Relaxed structures: BaAl2ZrO6

In BaAl2ZrO6 at 4 GPa, every Zr atom was replaced by Ti, Sn or Hf. Each began in the structure of BaAl2ZrO6, and the atoms and the lattice relaxed at 4 GPa within its symmetry.

BaAl2ZrO6 (R32), at 4 GPa, relaxed in PBE (VASP):
{"group": "R32", "cell": {"a": 5.351, "c": 13.135}, "sites": [["Al", "6c", 0, 0, 0.2543], ["Ba", "3a", 0, 0, 0], ["O", "9d", 0, 0.4654, 0], ["O", "9e", 0, 0.6122, 0.5], ["Zr", "3b", 0, 0, 0.5]]}

BaAl2ZrO6 (R32), at 4 GPa, relaxed in RPBE (ABINIT):
{"group": "R32", "cell": {"a": 5.397, "c": 13.302}, "sites": [["Al", "6c", 0, 0, 0.2551], ["Ba", "3a", 0, 0, 0], ["O", "9d", 0, 0.4662, 0], ["O", "9e", 0, 0.6151, 0.5], ["Zr", "3b", 0, 0, 0.5]]}

BaAl2ZrO6 (R32), at 4 GPa, relaxed in revPBE (SIESTA):
{"group": "R32", "cell": {"a": 5.385, "c": 13.244}, "sites": [["Al", "6c", 0, 0, 0.2547], ["Ba", "3a", 0, 0, 0], ["O", "9d", 0, 0.4661, 0], ["O", "9e", 0, 0.6127, 0.5], ["Zr", "3b", 0, 0, 0.5]]}

BaAl2TiO6 (R32), at 4 GPa, relaxed in PBE (VASP):
{"group": "R32", "cell": {"a": 5.289, "c": 13.318}, "sites": [["Al", "6c", 0, 0, 0.2577], ["Ba", "3a", 0, 0, 0], ["O", "9d", 0, 0.4643, 0], ["O", "9e", 0, 0.639, 0.5], ["Ti", "3b", 0, 0, 0.5]]}

BaAl2TiO6 (R32), at 4 GPa, relaxed in revPBE (SIESTA):
{"group": "R32", "cell": {"a": 5.325, "c": 13.432}, "sites": [["Al", "6c", 0, 0, 0.2582], ["Ba", "3a", 0, 0, 0], ["O", "9d", 0, 0.465, 0], ["O", "9e", 0, 0.6397, 0.5], ["Ti", "3b", 0, 0, 0.5]]}

BaAl2SnO6 (R32), at 4 GPa, relaxed in PBE (VASP):
{"group": "R32", "cell": {"a": 5.355, "c": 13.394}, "sites": [["Al", "6c", 0, 0, 0.2578], ["Ba", "3a", 0, 0, 0], ["O", "9d", 0, 0.4667, 0], ["O", "9e", 0, 0.6136, 0.5], ["Sn", "3b", 0, 0, 0.5]]}

BaAl2SnO6 (R32), at 4 GPa, relaxed in revPBE (SIESTA):
{"group": "R32", "cell": {"a": 5.398, "c": 13.462}, "sites": [["Al", "6c", 0, 0, 0.2579], ["Ba", "3a", 0, 0, 0], ["O", "9d", 0, 0.4677, 0], ["O", "9e", 0, 0.6092, 0.5], ["Sn", "3b", 0, 0, 0.5]]}

BaAl2HfO6 (R32), at 4 GPa, relaxed in PBE (VASP) (doubtful):
{"group": "R32", "cell": {"a": 5.343, "c": 13.121}, "sites": [["Al", "6c", 0, 0, 0.2542], ["Ba", "3a", 0, 0, 0], ["Hf", "3b", 0, 0, 0.5], ["O", "9d", 0, 0.4648, 0], ["O", "9e", 0, 0.6157, 0.5]]}

BaAl2HfO6 (R32), at 4 GPa, relaxed in RPBE (ABINIT):
{"group": "R32", "cell": {"a": 5.391, "c": 13.279}, "sites": [["Al", "6c", 0, 0, 0.2548], ["Ba", "3a", 0, 0, 0], ["Hf", "3b", 0, 0, 0.5], ["O", "9d", 0, 0.4658, 0], ["O", "9e", 0, 0.6172, 0.5]]}

BaAl2HfO6 (R32), at 4 GPa, relaxed in revPBE (SIESTA):
{"group": "R32", "cell": {"a": 5.379, "c": 13.236}, "sites": [["Al", "6c", 0, 0, 0.2546], ["Ba", "3a", 0, 0, 0], ["Hf", "3b", 0, 0, 0.5], ["O", "9d", 0, 0.4656, 0], ["O", "9e", 0, 0.6155, 0.5]]}
